Relaxed structures: Ru2RhPt

A uniaxial stress strained Ru2RhPt along [1-100]. Positive strain is tensile. The atoms and the rest of the lattice relaxed, so that the only stress is the imposed one.

Ru2RhPt (P3m1), -1.2% uniaxial strain along [1-100], relaxed in PBEsol (VASP):
{"group": "Cm", "cell": {"a": 4.627, "b": 2.713, "c": 17.519, "beta": 90.02}, "sites": [["Pt", "2a", 0.3318, 0, 0.1925], ["Pt", "2a", 0.3325, 0, 0.9319], ["Rh", "2a", 0.1676, 0.5, 0.0623], ["Rh", "2a", 0.3328, 0, 0.4406], ["Ru", "2a", 0.1673, 0.5, 0.3198], ["Ru", "2a", 0.1674, 0.5, 0.5651], ["Ru", "2a", 0.1676, 0.5, 0.8031], ["Ru", "2a", 0.3331, 0, 0.6846]]}

Ru2RhPt (P3m1), -2.4% uniaxial strain along [1-100], relaxed in PBEsol (VASP):
{"group": "Cm", "cell": {"a": 4.571, "b": 2.724, "c": 17.57, "beta": 90.04}, "sites": [["Pt", "2a", 0.3303, 0, 0.1925], ["Pt", "2a", 0.3314, 0, 0.9318], ["Rh", "2a", 0.1681, 0.5, 0.0622], ["Rh", "2a", 0.3323, 0, 0.4408], ["Ru", "2a", 0.1681, 0.5, 0.32], ["Ru", "2a", 0.1684, 0.5, 0.5652], ["Ru", "2a", 0.1686, 0.5, 0.803], ["Ru", "2a", 0.3328, 0, 0.6846]]}

Ru2RhPt (P3m1), -3.6% uniaxial strain along [1-100], relaxed in PBEsol (VASP):
{"group": "Cm", "cell": {"a": 4.514, "b": 2.738, "c": 17.612, "beta": 90.05}, "sites": [["Pt", "2a", 0.3288, 0, 0.1925], ["Pt", "2a", 0.3304, 0, 0.9317], ["Rh", "2a", 0.1688, 0.5, 0.0622], ["Rh", "2a", 0.3316, 0, 0.4408], ["Ru", "2a", 0.169, 0.5, 0.32], ["Ru", "2a", 0.1694, 0.5, 0.5652], ["Ru", "2a", 0.1697, 0.5, 0.8029], ["Ru", "2a", 0.3324, 0, 0.6846]]}

Ru2RhPt (P3m1), -3.6% uniaxial strain along [1-100], other dimensions held, relaxed in PBEsol (VASP):
{"group": "Cm", "cell": {"a": 4.514, "b": 2.704, "c": 17.459, "beta": 90.0}, "sites": [["Pt", "2a", 0.33, 0, 0.8077], ["Pt", "2a", 0.3307, 0, 0.068], ["Rh", "2a", 0.1685, 0.5, 0.9378], ["Rh", "2a", 0.3321, 0, 0.5593], ["Ru", "2a", 0.1687, 0.5, 0.6802], ["Ru", "2a", 0.1687, 0.5, 0.1967], ["Ru", "2a", 0.1689, 0.5, 0.435], ["Ru", "2a", 0.3325, 0, 0.3154]]}
